Relaxed structures: CsRbBr2

In CsRbBr2, a fraction x of the Br atoms was replaced by I. Every composition used one cell of 8 atoms with 4 of these sites, and the atoms and the lattice relaxed.

CsRbBr2 (P-6m2), relaxed in r2SCAN (our DFT code):
{"group": "P-6m2", "cell": {"a": 4.875, "c": 8.718}, "sites": [["Br", "2g", 0, 0, 0.2386], ["Cs", "1f", "2/3", "1/3", 0.5], ["Rb", "1c", "1/3", "2/3", 0]]}

CsRbBr2 (P-6m2), relaxed in PBEsol (our DFT code):
{"group": "P-6m2", "cell": {"a": 4.82, "c": 8.534}, "sites": [["Br", "2g", 0, 0, 0.2603], ["Cs", "1e", "2/3", "1/3", 0], ["Rb", "1d", "1/3", "2/3", 0.5]]}

CsRbBr2 (started in P-6m2), relaxed in vdW-DF-cx (SIESTA):
{"group": "Amm2", "cell": {"a": 8.573, "b": 4.822, "c": 8.35}, "sites": [["Br", "4c", 0.2601, 0, 0], ["Cs", "2a", 0, 0, 0.3334], ["Rb", "2b", 0.5, 0, 0.6666]]}

Cs2Rb2IBr3 (Cm), relaxed in PBEsol (our DFT code):
{"group": "Cm", "cell": {"a": 19.328, "b": 4.887, "c": 8.495, "beta": 115.97}, "sites": [["Br", "2a", 0.2535, 0, 0.2512], ["Br", "2a", 0.2564, 0.5, 0.7585], ["Br", "2a", 0.4949, 0, 0.4951], ["Cs", "2a", 0.1271, 0, 0.7843], ["Cs", "2a", 0.1306, 0.5, 0.3069], ["I", "2a", 0.495, 0.5, 0.995], ["Rb", "2a", 0.3694, 0, 0.6931], ["Rb", "2a", 0.373, 0.5, 0.2159]]}

CsRbIBr (Imm2), relaxed in PBEsol (our DFT code):
{"group": "Imm2", "cell": {"a": 4.958, "b": 17.663, "c": 8.649}, "sites": [["Br", "4d", 0, 0.3691, 0.9983], ["Cs", "2a", 0, 0, 0.3513], ["Cs", "2b", 0, 0.5, 0.3134], ["I", "4d", 0, 0.128, 0.0038], ["Rb", "4d", 0, 0.2458, 0.6655]]}

CsRbIBr (Imm2), relaxed in vdW-DF-cx (SIESTA):
{"group": "Imm2", "cell": {"a": 4.948, "b": 17.794, "c": 8.603}, "sites": [["Br", "4d", 0, 0.3685, 0.9962], ["Cs", "2a", 0, 0, 0.3536], ["Cs", "2b", 0, 0.5, 0.3123], ["I", "4d", 0, 0.1272, 0.0055], ["Rb", "4d", 0, 0.245, 0.6653]]}

Cs2Rb2I3Br (Cm), relaxed in PBEsol (our DFT code):
{"group": "Cm", "cell": {"a": 19.981, "b": 5.034, "c": 8.751, "beta": 115.89}, "sites": [["Br", "2a", 0.2451, 0.5, 0.7453], ["Cs", "2a", 0.3693, 0, 0.0262], ["Cs", "2a", 0.3731, 0.5, 0.5499], ["I", "2a", 0.0031, 0.5, 0.4995], ["I", "2a", 0.0065, 0, 0.01], ["I", "2a", 0.2454, 0, 0.2454], ["Rb", "2a", 0.1269, 0.5, 0.9503], ["Rb", "2a", 0.1306, 0, 0.4734]]}

CsRbI2 (P-6m2), relaxed in r2SCAN (our DFT code):
{"group": "P-6m2", "cell": {"a": 5.194, "c": 9.351}, "sites": [["Cs", "1c", "1/3", "2/3", 0], ["I", "2i", "2/3", "1/3", 0.2602], ["Rb", "1b", 0, 0, 0.5]]}

CsRbI2 (P-6m2), relaxed in PBEsol (our DFT code):
{"group": "P-6m2", "cell": {"a": 5.118, "c": 9.13}, "sites": [["Cs", "1e", "2/3", "1/3", 0], ["I", "2g", 0, 0, 0.2594], ["Rb", "1d", "1/3", "2/3", 0.5]]}

CsRbI2 (P-6m2), relaxed in vdW-DF-cx (SIESTA):
{"group": "P-6m2", "cell": {"a": 5.096, "c": 9.211}, "sites": [["Cs", "1d", "1/3", "2/3", 0.5], ["I", "2i", "2/3", "1/3", 0.2411], ["Rb", "1a", 0, 0, 0]]}
